Relaxed structures: W2HfSi2C5

In W2HfSi2C5, every Hf atom was replaced by Cr, Mo or Ta. Each began in the structure of W2HfSi2C5, and the atoms and the lattice relaxed within its symmetry.

W2HfSi2C5 (P3m1), relaxed in HSE12:
{"group": "P3m1", "cell": {"a": 3.186, "c": 14.022}, "sites": [["C", "1a", 0, 0, 0.357], ["C", "1b", "1/3", "2/3", 0.5643], ["C", "1b", "1/3", "2/3", 0.9504], ["C", "1c", "2/3", "1/3", 0.1275], ["C", "1c", "2/3", "1/3", 0.741], ["Hf", "1a", 0, 0, 0.1965], ["Si", "1c", "2/3", "1/3", 0.603], ["Si", "1c", "2/3", "1/3", 0.9951], ["W", "1b", "1/3", "2/3", 0.4126], ["W", "1b", "1/3", "2/3", 0.8028]]}

W2CrSi2C5 (P3m1), spin-polarized, relaxed in PBEsol:
{"group": "P3m1", "cell": {"a": 3.078, "c": 13.759}, "sites": [["C", "1a", 0, 0, 0.3328], ["C", "1b", "1/3", "2/3", 0.5561], ["C", "1b", "1/3", "2/3", 0.962], ["C", "1c", "2/3", "1/3", 0.1464], ["C", "1c", "2/3", "1/3", 0.7397], ["Cr", "1a", 0, 0, 0.197], ["Si", "1c", "2/3", "1/3", 0.0065], ["Si", "1c", "2/3", "1/3", 0.5972], ["W", "1b", "1/3", "2/3", 0.4028], ["W", "1b", "1/3", "2/3", 0.8096]]}

W2CrSi2C5 (P3m1), spin-polarized, relaxed in HSE06:
{"group": "P3m1", "cell": {"a": 3.104, "c": 13.785}, "sites": [["C", "1a", 0, 0, 0.339], ["C", "1b", "1/3", "2/3", 0.5583], ["C", "1b", "1/3", "2/3", 0.9593], ["C", "1c", "2/3", "1/3", 0.1423], ["C", "1c", "2/3", "1/3", 0.7406], ["Cr", "1a", 0, 0, 0.1953], ["Si", "1c", "2/3", "1/3", 0.0048], ["Si", "1c", "2/3", "1/3", 0.5988], ["W", "1b", "1/3", "2/3", 0.4037], ["W", "1b", "1/3", "2/3", 0.8079]]}

W2CrSi2C5 (P3m1), spin-polarized, relaxed in HSE12 (doubtful):
{"group": "P3m1", "cell": {"a": 3.106, "c": 13.785}, "sites": [["C", "1a", 0, 0, 0.3406], ["C", "1b", "1/3", "2/3", 0.56], ["C", "1b", "1/3", "2/3", 0.9571], ["C", "1c", "2/3", "1/3", 0.1396], ["C", "1c", "2/3", "1/3", 0.7416], ["Cr", "1a", 0, 0, 0.1954], ["Si", "1c", "2/3", "1/3", 0.0042], ["Si", "1c", "2/3", "1/3", 0.5993], ["W", "1b", "1/3", "2/3", 0.4046], ["W", "1b", "1/3", "2/3", 0.8075]]}

W2MoSi2C5 (P3m1), unstable to distortion according to a learned potential, relaxed in PBEsol:
{"group": "P3m1", "cell": {"a": 3.094, "c": 14.09}, "sites": [["C", "1a", 0, 0, 0.3424], ["C", "1b", "1/3", "2/3", 0.5601], ["C", "1b", "1/3", "2/3", 0.9569], ["C", "1c", "2/3", "1/3", 0.1348], ["C", "1c", "2/3", "1/3", 0.7391], ["Mo", "1a", 0, 0, 0.2013], ["Si", "1c", "2/3", "1/3", 0.6002], ["Si", "1c", "2/3", "1/3", 0.9977], ["W", "1b", "1/3", "2/3", 0.4106], ["W", "1b", "1/3", "2/3", 0.807]]}

W2MoSi2C5 (P3m1), unstable to distortion according to a learned potential, relaxed in HSE06:
{"group": "P3m1", "cell": {"a": 3.098, "c": 14.055}, "sites": [["C", "1a", 0, 0, 0.3419], ["C", "1b", "1/3", "2/3", 0.5605], ["C", "1b", "1/3", "2/3", 0.9575], ["C", "1c", "2/3", "1/3", 0.1359], ["C", "1c", "2/3", "1/3", 0.7397], ["Mo", "1a", 0, 0, 0.201], ["Si", "1c", "2/3", "1/3", 0.5995], ["Si", "1c", "2/3", "1/3", 0.9977], ["W", "1b", "1/3", "2/3", 0.4096], ["W", "1b", "1/3", "2/3", 0.8066]]}

W2MoSi2C5 (P3m1), unstable to distortion according to a learned potential, relaxed in HSE12:
{"group": "P3m1", "cell": {"a": 3.094, "c": 14.037}, "sites": [["C", "1a", 0, 0, 0.3418], ["C", "1b", "1/3", "2/3", 0.5606], ["C", "1b", "1/3", "2/3", 0.9577], ["C", "1c", "2/3", "1/3", 0.1361], ["C", "1c", "2/3", "1/3", 0.7398], ["Mo", "1a", 0, 0, 0.2011], ["Si", "1c", "2/3", "1/3", 0.5993], ["Si", "1c", "2/3", "1/3", 0.9977], ["W", "1b", "1/3", "2/3", 0.4094], ["W", "1b", "1/3", "2/3", 0.8066]]}

W2TaSi2C5 (P3m1), unstable to distortion according to a learned potential, relaxed in PBEsol:
{"group": "P3m1", "cell": {"a": 3.132, "c": 14.083}, "sites": [["C", "1a", 0, 0, 0.3455], ["C", "1b", "1/3", "2/3", 0.562], ["C", "1b", "1/3", "2/3", 0.9552], ["C", "1c", "2/3", "1/3", 0.1324], ["C", "1c", "2/3", "1/3", 0.7403], ["Si", "1c", "2/3", "1/3", 0.6006], ["Si", "1c", "2/3", "1/3", 0.9969], ["Ta", "1a", 0, 0, 0.1994], ["W", "1b", "1/3", "2/3", 0.412], ["W", "1b", "1/3", "2/3", 0.8057]]}

W2TaSi2C5 (P3m1), unstable to distortion according to a learned potential, relaxed in HSE06:
{"group": "P3m1", "cell": {"a": 3.136, "c": 14.071}, "sites": [["C", "1a", 0, 0, 0.3452], ["C", "1b", "1/3", "2/3", 0.5626], ["C", "1b", "1/3", "2/3", 0.9555], ["C", "1c", "2/3", "1/3", 0.1326], ["C", "1c", "2/3", "1/3", 0.7411], ["Si", "1c", "2/3", "1/3", 0.6002], ["Si", "1c", "2/3", "1/3", 0.9969], ["Ta", "1a", 0, 0, 0.1993], ["W", "1b", "1/3", "2/3", 0.4115], ["W", "1b", "1/3", "2/3", 0.8054]]}

W2TaSi2C5 (P3m1), unstable to distortion according to a learned potential, relaxed in HSE12:
{"group": "P3m1", "cell": {"a": 3.133, "c": 14.054}, "sites": [["C", "1a", 0, 0, 0.3449], ["C", "1b", "1/3", "2/3", 0.5628], ["C", "1b", "1/3", "2/3", 0.9555], ["C", "1c", "2/3", "1/3", 0.1325], ["C", "1c", "2/3", "1/3", 0.7413], ["Si", "1c", "2/3", "1/3", 0.6], ["Si", "1c", "2/3", "1/3", 0.9969], ["Ta", "1a", 0, 0, 0.1993], ["W", "1b", "1/3", "2/3", 0.4114], ["W", "1b", "1/3", "2/3", 0.8054]]}

W2CrSi2C5 (P3m1), held on the lattice of W2HfSi2C5, spin-polarized, relaxed in r2SCAN:
{"group": "P3m1", "cell": {"a": 3.196, "c": 14.069}, "sites": [["C", "1a", 0, 0, 0.3399], ["C", "1b", "1/3", "2/3", 0.5576], ["C", "1b", "1/3", "2/3", 0.9588], ["C", "1c", "2/3", "1/3", 0.1435], ["C", "1c", "2/3", "1/3", 0.7423], ["Cr", "1a", 0, 0, 0.1949], ["Si", "1c", "2/3", "1/3", 0.005], ["Si", "1c", "2/3", "1/3", 0.5985], ["W", "1b", "1/3", "2/3", 0.4024], ["W", "1b", "1/3", "2/3", 0.8072]]}

W2CrSi2C5 (P3m1), held on the lattice of W2HfSi2C5, spin-polarized, relaxed in PBEsol:
{"group": "P3m1", "cell": {"a": 3.176, "c": 14.084}, "sites": [["C", "1a", 0, 0, 0.3351], ["C", "1b", "1/3", "2/3", 0.5554], ["C", "1b", "1/3", "2/3", 0.9604], ["C", "1c", "2/3", "1/3", 0.147], ["C", "1c", "2/3", "1/3", 0.7427], ["Cr", "1a", 0, 0, 0.1966], ["Si", "1c", "2/3", "1/3", 0.0064], ["Si", "1c", "2/3", "1/3", 0.5965], ["W", "1b", "1/3", "2/3", 0.4014], ["W", "1b", "1/3", "2/3", 0.8087]]}

W2CrSi2C5 (P3m1), held on the lattice of W2HfSi2C5, spin-polarized, relaxed in HSE06 (doubtful):
{"group": "P3m1", "cell": {"a": 3.188, "c": 14.049}, "sites": [["C", "1a", 0, 0, 0.3436], ["C", "1b", "1/3", "2/3", 0.5597], ["C", "1b", "1/3", "2/3", 0.9556], ["C", "1c", "2/3", "1/3", 0.139], ["C", "1c", "2/3", "1/3", 0.7434], ["Cr", "1a", 0, 0, 0.1944], ["Si", "1c", "2/3", "1/3", 0.0036], ["Si", "1c", "2/3", "1/3", 0.5996], ["W", "1b", "1/3", "2/3", 0.4043], ["W", "1b", "1/3", "2/3", 0.8068]]}

W2CrSi2C5 (P3m1), held on the lattice of W2HfSi2C5, spin-polarized, relaxed in HSE12 (doubtful):
{"group": "P3m1", "cell": {"a": 3.187, "c": 14.019}, "sites": [["C", "1a", 0, 0, 0.3438], ["C", "1b", "1/3", "2/3", 0.5604], ["C", "1b", "1/3", "2/3", 0.9551], ["C", "1c", "2/3", "1/3", 0.1381], ["C", "1c", "2/3", "1/3", 0.7437], ["Cr", "1a", 0, 0, 0.1944], ["Si", "1c", "2/3", "1/3", 0.0034], ["Si", "1c", "2/3", "1/3", 0.5998], ["W", "1b", "1/3", "2/3", 0.4047], ["W", "1b", "1/3", "2/3", 0.8067]]}
